Trigonal PbZn5Se4Te2 from first principles

This crystal was modelled from PbCd5Se4Te2 (P3m1; itself made from CdSe by substitution) by replacing Cd by Zn.

We optimised the atoms and lattice with plane-wave r2SCAN in VASP, keeping the symmetry. We then ran the hybrid HSE06 (VASP) and LDA+U (Quantum ESPRESSO; U = 6.5 eV on Zn 3d with ortho-atomic projectors) on the result. For comparison we relaxed it with PBEsol (VASP).

Computing times, on virtual CPUs of a shared Intel Xeon server
Method | k-points | One run
r2SCAN (VASP) | 7×7×1 | not given
r2SCAN (GPAW) | 7×7×1 | 3.2 min on 4 CPUs
PBEsol (VASP) | 7×7×1 | not given
LDA+U (Quantum ESPRESSO) | 7×7×1 | not given
r2SCAN+D3(BJ) (VASP) | 7×7×1 | not given
B3LYP (VASP) | 4×4×1 | not given
HSE06 (VASP) | 4×4×1 | not given
One run is the wall time to compute the 12-atom cell from scratch, at fixed geometry with those k-points, plus any analysis of its bands, orbitals and charges, which differs between methods.

A machine-learned potential finds that this structure, once disturbed, distorts and gains at least 30 meV per atom. Spin-orbit coupling is left out of the properties listed below, though the crystal holds Pb and Te.

Property | Method and value
Band gap (eV) | r2SCAN gives 0.20, HSE06 gives 0.59, PBEsol gives 0.00, LDA+U gives 0.00
Formation energy (eV/atom) | r2SCAN gives −0.642, PBEsol gives −0.471
Volume per atom (Å³) | r2SCAN gives 27.02, PBEsol gives 26.48

The hybrid B3LYP in the program VASP disagrees on the band gap, giving 0.99 eV.

At 0 K, the machine-learned potential PET-OMat-S finds a vibration that is very soft or unstable.

The crystal is trigonal (P3m1). Its primitive cell in fractional coordinates:
a, b, c = 4.16, 4.16, 21.638 Å; α, β, γ = 90°, 90°, 120°
Se 0.6667 0.3333 0.2797
Se 0.3333 0.6667 0.1311
Se 0.6667 0.3333 0.5941
Se 0.6667 0.3333 0.9826
Zn 0.6667 0.3333 0.1642
Zn 0.3333 0.6667 0.3127
Zn 0.6667 0.3333 0.48
Zn 0.6667 0.3333 0.8678
Zn 0.3333 0.6667 0.0156
Te 0.3333 0.6667 0.4365
Te 0.3333 0.6667 0.8216
Pb 0.3333 0.6667 0.6657